Relaxed structures: CaAl2Se4

In CaAl2Se4, one Al atom in 12 was replaced by Si, Zn or In. All runs used one cell of 42 atoms, in which the atoms and the lattice relaxed.

CaAl2Se4 (Cccm), relaxed in r2SCAN:
{"group": "Cccm", "cell": {"a": 6.226, "b": 10.692, "c": 10.694}, "sites": [["Al", "8l", 0.0013, 0.2614, 0], ["Ca", "4a", 0, 0, 0.25], ["Se", "8k", 0.25, 0.25, 0.1709], ["Se", "8l", 0.2319, 0.0801, 0.5]]}

CaAl2Se4 (Cccm), relaxed in PBEsol:
{"group": "Cccm", "cell": {"a": 6.194, "b": 10.489, "c": 10.507}, "sites": [["Al", "8l", 0.0016, 0.2621, 0.5], ["Ca", "4a", 0, 0, 0.25], ["Se", "8k", 0.25, 0.25, 0.3246], ["Se", "8l", 0.2311, 0.0756, 0]]}

CaAl2Se4 (Cccm), relaxed in r2SCAN+D4:
{"group": "Cccm", "cell": {"a": 6.206, "b": 10.605, "c": 10.616}, "sites": [["Al", "8l", 0.0013, 0.2614, 0], ["Ca", "4a", 0, 0, 0.25], ["Se", "8k", 0.25, 0.25, 0.172], ["Se", "8l", 0.2324, 0.0789, 0.5]]}

Si substituting for Al in CaAl2Se4 (Cccm), 1 in 12, relaxed in r2SCAN:
42
Lattice="-0.0547 10.6826 0 0 0 10.6754 9.3518 5.2931 0" pbc="T T T"
Al 3.101 2.511 0
Al -0.002 2.799 0
Se 4.563 4.439 0
Se 7.9 6.15 0
Se 1.708 6.287 0
Al 6.241 7.848 0
Si 3.121 8.241 0
Se 7.676 9.797 0
Se 1.255 9.899 0
Se 4.709 11.473 0
Al 9.274 13.198 0
Al 6.172 13.409 0
Se 1.549 2.682 1.824
Se 4.696 7.934 1.824
Se 7.727 13.282 1.827
Ca 3.115 5.315 2.667
Ca 9.32 5.305 2.672
Ca 6.207 10.64 2.671
Se 1.529 8.007 3.507
Se 7.77 7.97 3.512
Se 4.621 13.32 3.513
Se 1.435 0.848 5.338
Al 3.122 2.531 5.338
Se 1.67 4.473 5.338
Se 4.537 6.177 5.338
Al -0.022 7.896 5.338
Al 6.22 7.862 5.338
Al 3.074 8.113 5.338
Al 9.334 8.081 5.338
Se 4.763 9.798 5.338
Se 7.644 11.498 5.338
Al 6.175 13.427 5.338
Se 7.857 15.118 5.338
Se 1.529 8.007 7.168
Se 7.77 7.97 7.163
Se 4.621 13.32 7.162
Ca 3.115 5.315 8.008
Ca 9.32 5.305 8.004
Ca 6.207 10.64 8.004
Se 7.727 13.282 8.849
Se 1.549 2.682 8.851
Se 4.696 7.934 8.851

Si substituting for Al in CaAl2Se4 (Cccm), 1 in 12, relaxed in PBEsol:
42
Lattice="-0.0561 10.4741 0 0 0 10.4903 9.3006 5.1884 0" pbc="T T T"
Al 3.083 2.446 0
Al -0.001 2.747 0
Se 4.531 4.397 0
Se 7.862 5.973 0
Se 1.715 6.123 0
Al 6.203 7.687 0
Si 3.103 8.104 0
Se 7.632 9.653 0
Se 1.259 9.756 0
Se 4.691 11.194 0
Al 9.228 12.93 0
Al 6.142 13.156 0
Se 1.54 2.623 1.84
Se 4.659 7.792 1.834
Se 7.69 13.028 1.842
Ca 3.094 5.211 2.621
Ca 9.271 5.199 2.629
Ca 6.171 10.429 2.623
Se 1.519 7.849 3.398
Se 7.721 7.812 3.402
Se 4.594 13.058 3.404
Al 3.106 2.475 5.245
Se 1.662 4.432 5.245
Se 7.869 4.394 5.245
Se 4.507 6.007 5.245
Al -0.023 7.735 5.245
Al 6.183 7.703 5.245
Al 9.277 7.926 5.245
Al 3.053 7.96 5.245
Se 4.735 9.655 5.245
Se 7.598 11.221 5.245
Se 1.367 11.255 5.245
Al 6.138 13.166 5.245
Se 1.519 7.849 7.092
Se 7.721 7.812 7.088
Se 4.594 13.058 7.086
Ca 3.094 5.211 7.869
Ca 9.271 5.199 7.861
Ca 6.171 10.429 7.867
Se 7.69 13.028 8.649
Se 1.54 2.623 8.65
Se 4.659 7.792 8.656

Si substituting for Al in CaAl2Se4 (Cccm), 1 in 12, relaxed in r2SCAN+D4:
42
Lattice="-0.056 10.597 0 0 0 10.597 9.323 5.2494 0" pbc="T T T"
Al 3.09 2.484 0
Al -0.003 2.771 0
Se 4.547 4.413 0
Se 7.867 6.083 0
Se 1.701 6.229 0
Al 6.221 7.784 0
Si 3.112 8.182 0
Se 7.658 9.729 0
Se 1.255 9.839 0
Se 4.693 11.365 0
Al 9.245 13.095 0
Al 6.153 13.304 0
Se 1.543 2.654 1.823
Se 4.68 7.871 1.821
Se 7.703 13.18 1.825
Ca 3.103 5.271 2.648
Ca 9.293 5.26 2.652
Ca 6.185 10.553 2.652
Se 1.524 7.942 3.469
Se 7.746 7.907 3.475
Se 4.605 13.211 3.476
Se 1.433 0.828 5.299
Al 3.112 2.511 5.299
Se 1.66 4.45 5.299
Se 4.528 6.114 5.299
Al -0.023 7.833 5.299
Al 6.2 7.8 5.299
Al 3.063 8.046 5.299
Al 9.304 8.015 5.299
Se 4.741 9.731 5.299
Se 7.624 11.392 5.299
Al 6.155 13.317 5.299
Se 7.827 15.008 5.299
Se 1.524 7.942 7.128
Se 7.746 7.907 7.122
Se 4.605 13.211 7.121
Ca 3.103 5.271 7.949
Ca 9.293 5.26 7.945
Ca 6.185 10.553 7.945
Se 1.543 2.654 8.774
Se 4.68 7.871 8.776
Se 7.703 13.18 8.772

Si substituting for Al in CaAl2Se4 (Cccm), 1 in 12, relaxed in HSE06:
42
Lattice="-0.0602 10.6763 0 0 0 10.6655 9.3459 5.2852 0" pbc="T T T"
Al 3.099 2.499 0
Al -0.003 2.791 0
Se 4.553 4.431 0
Se 7.898 6.132 0
Se 1.723 6.304 0
Al 6.236 7.833 0
Si 3.12 8.257 0
Se 7.667 9.783 0
Se 1.245 9.908 0
Se 4.71 11.461 0
Al 9.269 13.194 0
Al 6.166 13.402 0
Se 1.548 2.675 1.824
Se 4.683 7.934 1.814
Se 7.72 13.272 1.826
Ca 3.111 5.308 2.664
Ca 9.312 5.296 2.67
Ca 6.201 10.629 2.667
Se 1.522 7.999 3.503
Se 7.762 7.961 3.507
Se 4.612 13.307 3.509
Se 1.425 0.846 5.333
Al 3.119 2.524 5.333
Se 1.672 4.468 5.333
Se 4.524 6.17 5.333
Al -0.028 7.887 5.333
Al 6.213 7.852 5.333
Al 3.067 8.108 5.333
Al 9.324 8.073 5.333
Se 4.76 9.788 5.333
Se 7.629 11.485 5.333
Al 6.165 13.415 5.333
Se 7.851 15.103 5.333
Se 1.522 7.999 7.162
Se 7.762 7.961 7.158
Se 4.612 13.307 7.157
Ca 3.111 5.308 8.001
Ca 9.312 5.296 7.995
Ca 6.201 10.629 7.999
Se 1.548 2.675 8.842
Se 7.72 13.272 8.84
Se 4.683 7.934 8.851

Zn substituting for Al in CaAl2Se4 (Cccm), 1 in 12, relaxed in r2SCAN:
42
Lattice="-0.0047 10.6468 0 0 0 10.637 9.39 5.3194 0" pbc="T T T"
Al 3.128 2.531 0
Al 0.023 2.786 0
Se 4.575 4.472 0
Se 1.616 6.136 0
Se 7.959 6.171 0
Al 6.256 7.844 0
Zn 3.128 8.119 0
Se 1.391 9.789 0
Se 7.723 9.783 0
Se 4.798 11.483 0
Al 9.365 13.167 0
Al 6.248 13.421 0
Se 1.575 2.654 1.823
Se 4.749 7.971 1.837
Se 7.798 13.292 1.823
Ca 3.121 5.38 2.606
Ca 6.248 10.625 2.645
Ca 9.384 15.947 2.644
Se 4.698 2.671 3.497
Se 1.559 7.991 3.494
Se 7.83 7.983 3.505
Se 1.461 0.859 5.319
Al 3.142 2.556 5.319
Al 0.012 2.794 5.319
Se 1.686 4.489 5.319
Se 4.58 6.187 5.319
Al 0.002 7.855 5.319
Al 6.269 7.871 5.319
Al 3.114 8.116 5.319
Se 4.801 9.801 5.319
Se 7.704 11.49 5.319
Al 6.249 13.427 5.319
Se 7.94 15.113 5.319
Se 4.698 2.671 7.14
Se 1.559 7.991 7.143
Se 7.83 7.983 7.132
Ca 3.121 5.38 8.031
Ca 6.248 10.625 7.992
Ca 9.384 15.947 7.993
Se 1.575 2.654 8.814
Se 4.749 7.971 8.8
Se 7.798 13.292 8.814

Zn substituting for Al in CaAl2Se4 (Cccm), 1 in 12, relaxed in PBEsol:
42
Lattice="-0.0047 10.4376 0 0 0 10.4511 9.3372 5.2149 0" pbc="T T T"
Al 3.112 2.479 0
Al 0.024 2.745 0
Se 4.552 4.436 0
Se 1.614 5.96 0
Se 7.917 6.005 0
Al 6.206 7.682 0
Zn 3.112 7.945 0
Se 1.401 9.641 0
Se 7.667 9.638 0
Se 4.778 11.212 0
Al 9.323 12.907 0
Al 6.22 13.165 0
Se 1.567 2.603 1.84
Se 7.761 13.033 1.838
Se 4.709 7.817 1.853
Ca 3.105 5.273 2.564
Ca -0.005 10.422 2.595
Ca 6.211 10.414 2.599
Se 4.671 2.619 3.387
Se 1.546 7.833 3.385
Se 7.786 7.826 3.394
Al 3.125 2.499 5.226
Al 0.007 2.746 5.226
Se 1.68 4.45 5.226
Se 7.903 4.428 5.226
Se 4.549 6.016 5.226
Al 0.003 7.692 5.226
Al 6.234 7.711 5.226
Al 3.091 7.963 5.226
Se 4.774 9.657 5.226
Se 1.443 11.231 5.226
Se 7.655 11.214 5.226
Al 6.213 13.17 5.226
Se 4.671 2.619 7.064
Se 1.546 7.833 7.066
Se 7.786 7.826 7.057
Ca 3.105 5.273 7.887
Ca -0.005 10.422 7.856
Ca 6.211 10.414 7.852
Se 1.567 2.603 8.611
Se 4.709 7.817 8.598
Se 7.761 13.033 8.613

Zn substituting for Al in CaAl2Se4 (Cccm), 1 in 12, relaxed in r2SCAN+D4:
42
Lattice="-0.0046 10.5627 0 0 0 10.5604 9.3588 5.2775 0" pbc="T T T"
Al 3.118 2.51 0
Al 0.022 2.764 0
Se 4.564 4.449 0
Se 1.605 6.07 0
Se 7.928 6.109 0
Al 6.233 7.782 0
Zn 3.116 8.047 0
Se 1.396 9.724 0
Se 7.698 9.718 0
Se 4.78 11.378 0
Al 9.337 13.065 0
Al 6.229 13.315 0
Se 1.57 2.631 1.823
Se 4.73 7.907 1.835
Se 7.774 13.188 1.822
Ca 3.11 5.334 2.589
Ca -0.005 10.546 2.625
Ca 6.229 10.543 2.626
Se 4.681 2.651 3.46
Se 1.554 7.928 3.457
Se 7.804 7.921 3.467
Se 1.459 0.84 5.28
Al 3.132 2.536 5.28
Al 0.01 2.773 5.28
Se 1.676 4.467 5.28
Se 4.568 6.126 5.28
Al 0.003 7.794 5.28
Al 6.248 7.81 5.28
Al 3.102 8.053 5.28
Se 4.781 9.737 5.28
Se 7.682 11.388 5.28
Al 6.228 13.323 5.28
Se 7.91 15.008 5.28
Se 4.681 2.651 7.1
Se 1.554 7.928 7.104
Se 7.804 7.921 7.093
Ca -0.005 10.546 7.936
Ca 6.229 10.543 7.934
Ca 3.11 5.334 7.971
Se 1.57 2.631 8.738
Se 4.73 7.907 8.725
Se 7.774 13.188 8.739

Zn substituting for Al in CaAl2Se4 (Cccm), 1 in 12, relaxed in HSE06:
42
Lattice="0.0061 10.6275 0 0 0 10.6501 9.3919 5.3193 0" pbc="T T T"
Al 3.129 2.53 0
Al 0.034 2.789 0
Se 4.57 4.471 0
Se 1.623 6.127 0
Se 7.98 6.17 0
Al 6.258 7.84 0
Zn 3.147 8.115 0
Se 1.364 9.772 0
Se 7.726 9.775 0
Se 4.813 11.464 0
Al 9.355 13.142 0
Al 6.257 13.403 0
Se 1.58 2.653 1.825
Se 4.768 7.959 1.849
Se 7.8 13.274 1.827
Ca 3.12 5.369 2.614
Ca 6.258 10.613 2.653
Ca 9.394 15.929 2.657
Se 4.698 2.672 3.503
Se 1.567 7.978 3.5
Se 7.84 7.976 3.51
Se 1.46 0.858 5.325
Al 3.147 2.55 5.325
Al 0.015 2.794 5.325
Se 1.696 4.484 5.325
Se 4.581 6.181 5.325
Al 0.014 7.835 5.325
Al 6.278 7.858 5.325
Al 3.12 8.111 5.325
Se 4.816 9.79 5.325
Se 7.71 11.476 5.325
Al 6.259 13.413 5.325
Se 7.957 15.094 5.325
Se 4.698 2.672 7.147
Se 7.84 7.976 7.14
Se 1.567 7.978 7.15
Ca 3.12 5.369 8.036
Ca 6.258 10.613 7.997
Ca 9.394 15.929 7.993
Se 1.58 2.653 8.825
Se 4.768 7.959 8.801
Se 7.8 13.274 8.823

In substituting for Al in CaAl2Se4 (Cccm), 1 in 12, relaxed in r2SCAN:
42
Lattice="-0.0259 10.6955 0 0 0 10.7003 9.4044 5.3249 0" pbc="T T T"
Al 3.11 2.526 0
Al 0.01 2.811 0
Se 4.55 4.474 0
Se 1.546 6.135 0
Se 7.954 6.198 0
Al 6.3 7.889 0
In 3.135 8.223 0
Se 7.731 9.832 0
Se 1.236 9.899 0
Se 4.769 11.527 0
Al 9.302 13.19 0
Al 6.214 13.477 0
Se 1.563 2.659 1.828
Se 7.762 13.347 1.831
Se 4.845 7.964 1.908
Ca 3.114 5.331 2.673
Ca 9.367 5.347 2.691
Ca 6.27 10.678 2.682
Se 1.566 8.027 3.523
Se 7.859 8.009 3.535
Se 4.679 13.356 3.528
Se 1.461 0.855 5.35
Al 3.151 2.542 5.35
Al 0.014 2.795 5.35
Se 1.697 4.485 5.35
Se 4.583 6.203 5.35
Al 0.006 7.905 5.35
Al 6.286 7.884 5.35
Al 3.127 8.141 5.35
Se 4.826 9.823 5.35
Se 7.715 11.546 5.35
Al 6.24 13.473 5.35
Se 7.937 15.159 5.35
Se 1.566 8.027 7.178
Se 7.859 8.009 7.165
Se 4.679 13.356 7.172
Ca 3.114 5.331 8.028
Ca 9.367 5.347 8.009
Ca 6.27 10.678 8.018
Se 4.845 7.964 8.792
Se 1.563 2.659 8.872
Se 7.762 13.347 8.869

In substituting for Al in CaAl2Se4 (Cccm), 1 in 12, relaxed in PBEsol:
42
Lattice="-0.0239 10.4956 0 0 0 10.5168 9.3518 5.227 0" pbc="T T T"
Al 3.095 2.47 0
Al 0.017 2.768 0
Se 4.52 4.439 0
Se 1.546 5.964 0
Se 7.92 6.037 0
Al 6.263 7.735 0
In 3.125 8.066 0
Se 7.684 9.698 0
Se 1.238 9.756 0
Se 4.759 11.268 0
Al 9.257 12.935 0
Al 6.188 13.24 0
Se 1.558 2.606 1.846
Se 7.725 13.105 1.847
Se 4.819 7.806 1.925
Ca 3.095 5.234 2.625
Ca 9.317 5.243 2.647
Ca 6.233 10.483 2.635
Se 4.676 2.614 3.42
Se 1.554 7.88 3.415
Se 7.811 7.864 3.426
Al 3.131 2.49 5.258
Al 0.01 2.751 5.258
Se 7.917 4.43 5.258
Se 1.689 4.451 5.258
Se 4.549 6.042 5.258
Al 6.248 7.734 5.258
Al 0.006 7.752 5.258
Al 3.104 7.999 5.258
Se 4.799 9.691 5.258
Se 1.422 11.288 5.258
Se 7.666 11.285 5.258
Al 6.202 13.229 5.258
Se 4.676 2.614 7.097
Se 1.554 7.88 7.102
Se 7.811 7.864 7.09
Ca 3.095 5.234 7.892
Ca 9.317 5.243 7.87
Ca 6.233 10.483 7.882
Se 4.819 7.806 8.592
Se 1.558 2.606 8.671
Se 7.725 13.105 8.67

In substituting for Al in CaAl2Se4 (Cccm), 1 in 12, relaxed in r2SCAN+D4:
42
Lattice="-0.0253 10.6104 0 0 0 10.624 9.3743 5.283 0" pbc="T T T"
Al 3.1 2.505 0
Al 0.01 2.787 0
Se 4.539 4.451 0
Se 1.538 6.071 0
Se 7.924 6.135 0
Al 6.278 7.824 0
In 3.127 8.156 0
Se 1.24 9.833 0
Se 7.707 9.766 0
Se 4.752 11.422 0
Al 9.275 13.085 0
Al 6.196 13.371 0
Se 1.558 2.637 1.827
Se 7.739 13.243 1.83
Se 4.83 7.895 1.908
Ca 3.104 5.291 2.652
Ca 9.337 5.303 2.672
Ca 6.25 10.594 2.663
Se 7.835 7.948 3.498
Se 1.561 7.965 3.485
Se 4.664 13.25 3.491
Se 1.46 0.835 5.312
Al 3.14 2.523 5.312
Al 0.014 2.774 5.312
Se 1.688 4.464 5.312
Se 4.573 6.142 5.312
Al 0.007 7.844 5.312
Al 6.266 7.823 5.312
Al 3.117 8.077 5.312
Se 4.806 9.759 5.312
Se 7.695 11.442 5.312
Al 6.219 13.366 5.312
Se 7.906 15.053 5.312
Se 7.835 7.948 7.126
Se 1.561 7.965 7.139
Se 4.664 13.25 7.133
Ca 3.104 5.291 7.972
Ca 9.337 5.303 7.952
Ca 6.25 10.594 7.961
Se 4.83 7.895 8.716
Se 1.558 2.637 8.797
Se 7.739 13.243 8.794

In substituting for Al in CaAl2Se4 (Cccm), 1 in 12, relaxed in HSE06:
42
Lattice="-0.0263 10.6929 0 0 0 10.6952 9.3977 5.3232 0" pbc="T T T"
Al 3.108 2.525 0
Al 0.013 2.815 0
Se 4.543 4.474 0
Se 1.55 6.132 0
Se 7.955 6.199 0
Al 6.296 7.887 0
In 3.133 8.219 0
Se 7.723 9.833 0
Se 1.234 9.894 0
Se 4.773 11.528 0
Al 9.296 13.183 0
Al 6.211 13.479 0
Se 1.563 2.659 1.828
Se 7.756 13.345 1.831
Se 4.84 7.965 1.907
Ca 3.11 5.329 2.673
Ca 9.359 5.345 2.689
Ca 6.265 10.676 2.68
Se 1.564 8.023 3.522
Se 7.851 8.006 3.532
Se 4.675 13.351 3.526
Se 1.454 0.853 5.348
Al 3.148 2.537 5.348
Al 0.012 2.795 5.348
Se 1.7 4.482 5.348
Se 4.574 6.201 5.348
Al 0.005 7.899 5.348
Al 6.28 7.879 5.348
Al 3.123 8.14 5.348
Se 4.826 9.819 5.348
Se 7.703 11.542 5.348
Al 6.235 13.471 5.348
Se 7.935 15.153 5.348
Se 1.564 8.023 7.174
Se 7.851 8.006 7.163
Se 4.675 13.351 7.169
Ca 3.11 5.329 8.023
Ca 9.359 5.345 8.006
Ca 6.265 10.676 8.015
Se 4.84 7.965 8.789
Se 1.563 2.659 8.867
Se 7.756 13.345 8.864
